Relaxed structures: PdPt

Films of PdPt with (101) faces were cut to different thicknesses. Each has the bulk's composition, and bare surfaces. Indices refer to the conventional cell of the ordered crystal (P4/mmm). On the cubic axes of the simpler crystal in which Pd and Pt aren't told apart, (101) is of the type {111}. The in-plane lattice was held at the bulk's, and all atoms relaxed.

The (101) surface of PdPt (P4/mmm), 6.7 Å film, relaxed in PBEsol:
6
Lattice="4.7649 0 0 0 2.7541 0 0 0 17.4949" pbc="T T F"
Pd 0.732 1.377 6.441
Pt 3.111 0 6.545
Pt 1.581 0 8.747
Pd 3.964 1.377 8.747
Pt 0.052 0 10.95
Pd 2.43 1.377 11.054

The (101) surface of PdPt (P4/mmm), 6.7 Å film, relaxed in r2SCAN+D3(BJ)-ATM:
6
Lattice="4.7939 0 0 0 2.7634 0 0 0 17.4949" pbc="T T F"
Pd 0.685 1.382 6.411
Pt 3.073 0 6.535
Pt 1.591 0 8.747
Pd 3.988 1.382 8.747
Pt 0.109 0 10.96
Pd 2.497 1.382 11.084

The (101) surface of PdPt (P4/mmm), 9.0 Å film, relaxed in PBEsol:
8
Lattice="4.7649 0 0 0 2.7541 0 0 0 19.7423" pbc="T T F"
Pt 3.111 0 6.546
Pd 0.738 1.377 6.46
Pt 1.562 0 8.76
Pd 3.956 1.377 8.754
Pt 0.009 0 10.982
Pd 2.38 1.377 10.989
Pt 3.225 0 13.196
Pd 0.833 1.377 13.282

The (101) surface of PdPt (P4/mmm), 9.0 Å film, relaxed in r2SCAN+D3(BJ)-ATM:
8
Lattice="4.7939 0 0 0 2.7634 0 0 0 19.7423" pbc="T T F"
Pd 0.699 1.382 6.43
Pt 3.08 0 6.529
Pd 3.968 1.382 8.745
Pt 1.558 0 8.76
Pt 0.023 0 10.982
Pd 2.407 1.382 10.997
Pt 3.294 0 13.214
Pd 0.882 1.382 13.313

The (101) surface of PdPt (P4/mmm), 11.2 Å film, relaxed in PBEsol:
10
Lattice="4.7649 0 0 0 2.7541 0 0 0 21.9897" pbc="T T F"
Pd 0.75 1.377 6.466
Pt 3.127 0 6.551
Pt 1.568 0 8.767
Pd 3.964 1.377 8.765
Pt 4.755 0 10.995
Pd 2.372 1.377 10.995
Pt 3.176 0 13.223
Pd 0.781 1.377 13.225
Pt 1.617 0 15.438
Pd 3.995 1.377 15.524

The (101) surface of PdPt (P4/mmm), 11.2 Å film, relaxed in r2SCAN+D3(BJ)-ATM:
10
Lattice="4.7939 0 0 0 2.7634 0 0 0 21.9897" pbc="T T F"
Pd 0.725 1.382 6.434
Pt 3.114 0 6.528
Pt 1.566 0 8.76
Pd 3.977 1.382 8.753
Pt 4.783 0 10.995
Pd 2.387 1.382 10.995
Pt 3.207 0 13.23
Pd 0.796 1.382 13.237
Pt 1.659 0 15.462
Pd 4.048 1.382 15.556

The (101) surface of PdPt (P4/mmm), 13.5 Å film, relaxed in PBEsol:
12
Lattice="4.7649 0 0 0 2.7541 0 0 0 24.2371" pbc="T T F"
Pt 3.144 0 6.544
Pd 0.764 1.377 6.461
Pt 1.58 0 8.765
Pd 3.971 1.377 8.763
Pt 4.759 0 10.996
Pd 2.38 1.377 11.004
Pt 3.159 0 13.241
Pd 0.773 1.377 13.233
Pt 1.573 0 15.472
Pd 3.946 1.377 15.474
Pt 0.009 0 17.693
Pd 2.389 1.377 17.776

The (101) surface of PdPt (P4/mmm), 13.5 Å film, relaxed in r2SCAN+D3(BJ)-ATM:
12
Lattice="4.7939 0 0 0 2.7634 0 0 0 24.2371" pbc="T T F"
Pd 0.744 1.382 6.423
Pt 3.135 0 6.519
Pd 3.989 1.382 8.748
Pt 1.581 0 8.752
Pt 4.785 0 10.989
Pd 2.393 1.382 11.001
Pt 3.18 0 13.248
Pd 0.778 1.382 13.236
Pt 1.591 0 15.485
Pd 3.977 1.382 15.489
Pt 0.037 0 17.718
Pd 2.428 1.382 17.815
